Hexagonal TaMo3Se8 from first principles

The starting structure is that of MoSe2 (P6_3/mmc), with 1/4 of the Mo replaced by Ta in one ordered arrangement.

Method
The geometry is from PBE+D3(BJ) (VASP, 450 eV cutoff) under symmetry constraints.

Computing times, on virtual CPUs of a shared server
Method | k-points | One run
PBE+D3(BJ) (VASP) | 10×10×1 | 3.9 min on 2 CPUs
One run is the wall time to compute the 12-atom cell from scratch, at fixed geometry with those k-points, plus any analysis of its bands, orbitals and charges, which differs between methods.

The density of states is a broadened average over interpolated bands, and can be 20% or more from the value at the Fermi level itself. The orbitals' densities at the program's own Fermi level add up to more than the PBE+D3(BJ) density of states. Two such values in three are over 10% too low, and some by half.

Properties
Formation energy (eV/atom): PBE+D3(BJ) gives −0.700
Volume per atom (Å³): PBE+D3(BJ) gives 20.13
Density of states within 0.4 eV of E_F (states/eV per atom): PBE+D3(BJ) gives 0.20

It has no band gap in PBE+D3(BJ), and the states at the Fermi level are mainly Ta d and Se p.

Structure
{"space_group": "P-6m2 (No. 187)", "abc_angstrom": [3.317, 3.317, 25.35], "angles": [90, 90, 120], "sites": [["Se", "2i", 0.6667, 0.3333, 0.0678], ["Se", "2h", 0.3333, 0.6667, 0.1852], ["Se", "2h", 0.3333, 0.6667, 0.3163], ["Se", "2i", 0.6667, 0.3333, 0.4345], ["Mo", "2i", 0.6667, 0.3333, 0.2508], ["Mo", "1d", 0.3333, 0.6667, 0.5], ["Ta", "1c", 0.3333, 0.6667, 0]]}